Relaxed structures: MgZn3O4

One point defect at a time was put into MgZn3O4: O vacancy; Mg-on-Zn antisite (site 1 of 2). The perfect cell has 32 atoms. Its lattice was held, and the atoms relaxed.

A neutral O vacancy in MgZn3O4 (I-42m), 32-atom cell, relaxed in PBE (VASP):
31
Lattice="-4.6208 -4.6208 0 4.6208 -4.6208 0 0 4.6208 9.24" pbc="T T T"
Mg 0.002 -4.619 0.024
O -1.16 -5.781 1.149
O -3.496 -3.496 1.099
O -1.148 -1.148 1.149
O 1.151 -3.469 1.184
Zn 0 -6.957 2.303
Zn -2.336 -4.621 2.303
Zn 2.345 -4.605 2.341
Zn 0.016 -2.275 2.341
O 1.159 -5.791 3.476
O -1.17 -3.461 3.476
O 3.504 -3.467 3.537
O 1.154 -1.117 3.537
Zn -0.014 -4.635 4.642
Mg 2.312 -2.309 4.64
Mg -2.245 -2.245 4.575
Zn 0.14 0.14 4.811
O 1.158 -3.463 5.768
O 3.45 -1.171 5.8
O -1.146 -1.146 5.766
Zn 2.171 0.066 6.824
Zn 0.066 2.171 6.824
Zn -0.009 -2.319 6.934
Zn -2.319 -0.009 6.934
O -1.204 -3.501 8.039
O -3.501 -1.204 8.039
O 1.134 -1.136 8.089
O -1.136 1.134 8.089
Zn 2.314 -2.307 9.217
Mg 4.589 -0.032 9.178
Zn 2.297 2.297 9.226

A neutral Mg-on-Zn antisite (site 1 of 2) in MgZn3O4 (I-42m), 32-atom cell, relaxed in PBE (VASP):
{"group": "I-4m2", "cell": {"a": 6.535, "c": 18.48}, "sites": [["Mg", "2a", 0, 0, 0], ["Mg", "4e", 0, 0, 0.2502], ["Mg", "4f", 0, 0.5, 0.0008], ["O", "8i", 0, 0.2476, 0.812], ["O", "8i", 0, 0.248, 0.3121], ["O", "8i", 0, 0.2495, 0.0612], ["O", "8i", 0, 0.2527, 0.5618], ["Zn", "2b", 0, 0, 0.5], ["Zn", "2c", 0, 0.5, 0.25], ["Zn", "2d", 0, 0.5, 0.75], ["Zn", "16j", 0.2492, 0.2501, 0.1248]]}
